Ga4BAs5 (I-4)

The starting structure is that of GaAs (F-43m), with 1/5 of the Ga replaced by B in one ordered arrangement.

Our DFT code relaxed the cell in r2SCAN, with our DFT code's soft PAW datasets, plane waves to 500 eV, Gaussian smearing of 0.02 eV. That geometry also served for the hybrid HSE06 (VASP).

Computing times, on virtual CPUs of a shared AMD EPYC server
Method | k-points | One run
r2SCAN (our DFT code) | 5×5×5 | 71 s on 1 CPU
GLLB-SC (GPAW) | 5×5×5 | not given
HSE06 (VASP) | 3×3×3 | not given
HISS (our DFT code) | 3×3×3 | 97 s on 1 CPU
One run is the wall time to compute the 10-atom cell from scratch, at fixed geometry with those k-points, plus any analysis of its bands, orbitals and charges, which differs between methods. Semilocal runs correct the energies, forces and stresses of HISS (our DFT code) for a coarse k-mesh, and a single run's time leaves them out.

For the thermal conductivity, force constants were fitted to randomly displaced supercells, with k-meshes of their own, for the phonons' Boltzmann equation with three-phonon, four-phonon and isotope scattering. The crystal is perfect, ordered and at its 0 K volume, and conduction and scattering by electrons are left out. With r2SCAN or PBEsol, half of about 90 measured crystals came within a fifth and nine in ten within a factor of 2, not counting the softest and most anharmonic, for which no value is given. A random alloy can conduct several times less than an ordered one, and tens of times less if its masses differ widely. A learned potential lacks long-range dipole forces, and is typically 10 to 25% from DFT.

Band gap (eV): r2SCAN gives 1.43, HSE06 gives 1.86
Formation energy (eV/atom): r2SCAN gives −0.332
Volume per atom (Å³): r2SCAN gives 20.61
Mean lattice thermal conductivity at 300 K (W/(m K)): r2SCAN gives 27.2

In r2SCAN the valence edge is mainly As p; the conduction edge is mainly Ga s and As s. LDA in the program GPAW disagrees on the band gap, giving 0.87 eV. vdW-DF3-opt1 typically makes a semiconductor's gap 1.2 eV too narrow. VdW-DF3-opt1 in the program Quantum ESPRESSO disagrees on the band gap, giving 0.92 eV.

At 0 K, r2SCAN finds no imaginary vibration at the zone centre.

The crystal is tetragonal (I-4). Its primitive cell in JSON:
{"lattice_angstrom": [[-4.3289, 4.3289, 2.7497], [4.3289, -4.3289, 2.7497], [4.3289, 4.3289, -2.7497]], "species": ["B", "Ga", "Ga", "Ga", "Ga", "As", "As", "As", "As", "As"], "fractional": [[0.25, 0.75, 0.5], [0.6461, 0.5404, 0.6898], [0.8506, 0.9564, 0.3102], [0.4596, 0.1494, 0.1058], [0.0436, 0.3539, 0.8942], [0.5, 0.5, 0.0], [0.1196, 0.7139, 0.7692], [0.6495, 0.8804, 0.5943], [0.2861, 0.0553, 0.4057], [0.9447, 0.3505, 0.2308]]}